Relaxed structures: WGeSi

A uniaxial stress strained WGeSi along [010]. Positive strain is tensile. Indices refer to the conventional cell of the ordered crystal (Amm2). On the tetragonal axes of the simpler crystal in which Si and Ge aren't told apart, [010] is of the type <110>. The atoms and the rest of the lattice relaxed, so that the only stress is the imposed one.

WGeSi (Amm2), relaxed in r2SCAN (VASP):
{"group": "Amm2", "cell": {"a": 9.257, "b": 4.625, "c": 7.984}, "sites": [["Ge", "2a", 0, 0, 0.1667], ["Ge", "2b", 0.5, 0, 0.8337], ["Ge", "4c", 0.2462, 0, 0.6647], ["Si", "2a", 0, 0, 0.8408], ["Si", "2b", 0.5, 0, 0.1612], ["Si", "4c", 0.254, 0, 0.3374], ["W", "2a", 0, 0, 0.4972], ["W", "2b", 0.5, 0, 0.4952], ["W", "4c", 0.2502, 0, 0.0005]]}

WGeSi (Amm2), relaxed in AM05 (VASP):
{"group": "Amm2", "cell": {"a": 9.19, "b": 4.591, "c": 7.984}, "sites": [["Ge", "2a", 0, 0, 0.1673], ["Ge", "2b", 0.5, 0, 0.8333], ["Ge", "4c", 0.2463, 0, 0.6652], ["Si", "2a", 0, 0, 0.8402], ["Si", "2b", 0.5, 0, 0.1619], ["Si", "4c", 0.2539, 0, 0.3368], ["W", "2a", 0, 0, 0.4969], ["W", "2b", 0.5, 0, 0.4951], ["W", "4c", 0.2502, 0, 0.0007]]}

WGeSi (Amm2), -1% uniaxial strain along [010], relaxed in r2SCAN (VASP):
{"group": "Amm2", "cell": {"a": 9.268, "b": 4.579, "c": 7.998}, "sites": [["Ge", "2a", 0, 0, 0.1669], ["Ge", "2b", 0.5, 0, 0.8334], ["Ge", "4c", 0.2461, 0, 0.6649], ["Si", "2a", 0, 0, 0.8408], ["Si", "2b", 0.5, 0, 0.1611], ["Si", "4c", 0.2541, 0, 0.3374], ["W", "2a", 0, 0, 0.4972], ["W", "2b", 0.5, 0, 0.4951], ["W", "4c", 0.2502, 0, 0.0004]]}

WGeSi (Amm2), -1% uniaxial strain along [010], relaxed in PBE (GPAW):
{"group": "Amm2", "cell": {"a": 9.319, "b": 4.605, "c": 8.089}, "sites": [["Ge", "2a", 0, 0, 0.1674], ["Ge", "2b", 0.5, 0, 0.8326], ["Ge", "4c", 0.2458, 0, 0.6654], ["Si", "2a", 0, 0, 0.841], ["Si", "2b", 0.5, 0, 0.1609], ["Si", "4c", 0.2544, 0, 0.3374], ["W", "2a", 0, 0, 0.4966], ["W", "2b", 0.5, 0, 0.4946], ["W", "4c", 0.2503, 0, 0.0007]]}

WGeSi (Amm2), -1% uniaxial strain along [010], relaxed in AM05 (VASP):
{"group": "Amm2", "cell": {"a": 9.201, "b": 4.546, "c": 8.001}, "sites": [["Ge", "2a", 0, 0, 0.1675], ["Ge", "2b", 0.5, 0, 0.8329], ["Ge", "4c", 0.2462, 0, 0.6654], ["Si", "2a", 0, 0, 0.8402], ["Si", "2b", 0.5, 0, 0.1618], ["Si", "4c", 0.254, 0, 0.3368], ["W", "2a", 0, 0, 0.4969], ["W", "2b", 0.5, 0, 0.4951], ["W", "4c", 0.2502, 0, 0.0006]]}

WGeSi (Amm2), +1% uniaxial strain along [010], relaxed in r2SCAN (VASP):
{"group": "Amm2", "cell": {"a": 9.246, "b": 4.671, "c": 7.971}, "sites": [["Ge", "2a", 0, 0, 0.1665], ["Ge", "2b", 0.5, 0, 0.834], ["Ge", "4c", 0.2463, 0, 0.6645], ["Si", "2a", 0, 0, 0.8408], ["Si", "2b", 0.5, 0, 0.1613], ["Si", "4c", 0.2539, 0, 0.3374], ["W", "2a", 0, 0, 0.4972], ["W", "2b", 0.5, 0, 0.4952], ["W", "4c", 0.2502, 0, 0.0006]]}

WGeSi (Amm2), +1% uniaxial strain along [010], relaxed in PBE (GPAW):
{"group": "Amm2", "cell": {"a": 9.296, "b": 4.698, "c": 8.058}, "sites": [["Ge", "2a", 0, 0, 0.167], ["Ge", "2b", 0.5, 0, 0.8333], ["Ge", "4c", 0.246, 0, 0.665], ["Si", "2a", 0, 0, 0.8409], ["Si", "2b", 0.5, 0, 0.1612], ["Si", "4c", 0.2541, 0, 0.3373], ["W", "2a", 0, 0, 0.4966], ["W", "2b", 0.5, 0, 0.4946], ["W", "4c", 0.2503, 0, 0.0009]]}

WGeSi (Amm2), +1% uniaxial strain along [010], relaxed in AM05 (VASP):
{"group": "Amm2", "cell": {"a": 9.179, "b": 4.637, "c": 7.97}, "sites": [["Ge", "2a", 0, 0, 0.1671], ["Ge", "2b", 0.5, 0, 0.8336], ["Ge", "4c", 0.2464, 0, 0.665], ["Si", "2a", 0, 0, 0.8402], ["Si", "2b", 0.5, 0, 0.1621], ["Si", "4c", 0.2538, 0, 0.3367], ["W", "2a", 0, 0, 0.4969], ["W", "2b", 0.5, 0, 0.4952], ["W", "4c", 0.2502, 0, 0.0007]]}

WGeSi (Amm2), +2% uniaxial strain along [010], relaxed in r2SCAN (VASP):
{"group": "Amm2", "cell": {"a": 9.235, "b": 4.717, "c": 7.959}, "sites": [["Ge", "2a", 0, 0, 0.1664], ["Ge", "2b", 0.5, 0, 0.8342], ["Ge", "4c", 0.2464, 0, 0.6643], ["Si", "2a", 0, 0, 0.8407], ["Si", "2b", 0.5, 0, 0.1615], ["Si", "4c", 0.2538, 0, 0.3373], ["W", "2a", 0, 0, 0.4972], ["W", "2b", 0.5, 0, 0.4951], ["W", "4c", 0.2502, 0, 0.0008]]}

WGeSi (Amm2), +2% uniaxial strain along [010], relaxed in PBE (GPAW):
{"group": "Amm2", "cell": {"a": 9.286, "b": 4.744, "c": 8.046}, "sites": [["Ge", "2a", 0, 0, 0.1669], ["Ge", "2b", 0.5, 0, 0.8335], ["Ge", "4c", 0.2462, 0, 0.6648], ["Si", "2a", 0, 0, 0.8408], ["Si", "2b", 0.5, 0, 0.1614], ["Si", "4c", 0.254, 0, 0.3372], ["W", "2a", 0, 0, 0.4966], ["W", "2b", 0.5, 0, 0.4947], ["W", "4c", 0.2503, 0, 0.001]]}

WGeSi (Amm2), +2% uniaxial strain along [010], relaxed in AM05 (VASP):
{"group": "Amm2", "cell": {"a": 9.169, "b": 4.683, "c": 7.956}, "sites": [["Ge", "2a", 0, 0, 0.167], ["Ge", "2b", 0.5, 0, 0.8338], ["Ge", "4c", 0.2465, 0, 0.6649], ["Si", "2a", 0, 0, 0.8401], ["Si", "2b", 0.5, 0, 0.1623], ["Si", "4c", 0.2537, 0, 0.3367], ["W", "2a", 0, 0, 0.4969], ["W", "2b", 0.5, 0, 0.4952], ["W", "4c", 0.2502, 0, 0.0008]]}

WGeSi (Amm2), +2% uniaxial strain along [010], other dimensions held, relaxed in r2SCAN (VASP):
{"group": "Amm2", "cell": {"a": 9.257, "b": 4.717, "c": 7.984}, "sites": [["Ge", "2a", 0, 0, 0.1663], ["Ge", "2b", 0.5, 0, 0.8343], ["Ge", "4c", 0.2463, 0, 0.6643], ["Si", "2a", 0, 0, 0.841], ["Si", "2b", 0.5, 0, 0.1613], ["Si", "4c", 0.2539, 0, 0.3375], ["W", "2a", 0, 0, 0.4971], ["W", "2b", 0.5, 0, 0.495], ["W", "4c", 0.2502, 0, 0.0007]]}

WGeSi (Amm2), +2% uniaxial strain along [010], other dimensions held, relaxed in PBE (GPAW):
{"group": "Amm2", "cell": {"a": 9.308, "b": 4.744, "c": 8.073}, "sites": [["Ge", "2a", 0, 0, 0.1669], ["Ge", "2b", 0.5, 0, 0.8335], ["Ge", "4c", 0.2461, 0, 0.6648], ["Si", "2a", 0, 0, 0.8411], ["Si", "2b", 0.5, 0, 0.1611], ["Si", "4c", 0.2541, 0, 0.3374], ["W", "2a", 0, 0, 0.4965], ["W", "2b", 0.5, 0, 0.4945], ["W", "4c", 0.2503, 0, 0.001]]}

WGeSi (Amm2), +2% uniaxial strain along [010], other dimensions held, relaxed in AM05 (VASP):
{"group": "Amm2", "cell": {"a": 9.19, "b": 4.683, "c": 7.985}, "sites": [["Ge", "2a", 0, 0, 0.1669], ["Ge", "2b", 0.5, 0, 0.8338], ["Ge", "4c", 0.2464, 0, 0.6648], ["Si", "2a", 0, 0, 0.8404], ["Si", "2b", 0.5, 0, 0.162], ["Si", "4c", 0.2538, 0, 0.3369], ["W", "2a", 0, 0, 0.4968], ["W", "2b", 0.5, 0, 0.4951], ["W", "4c", 0.2502, 0, 0.0008]]}
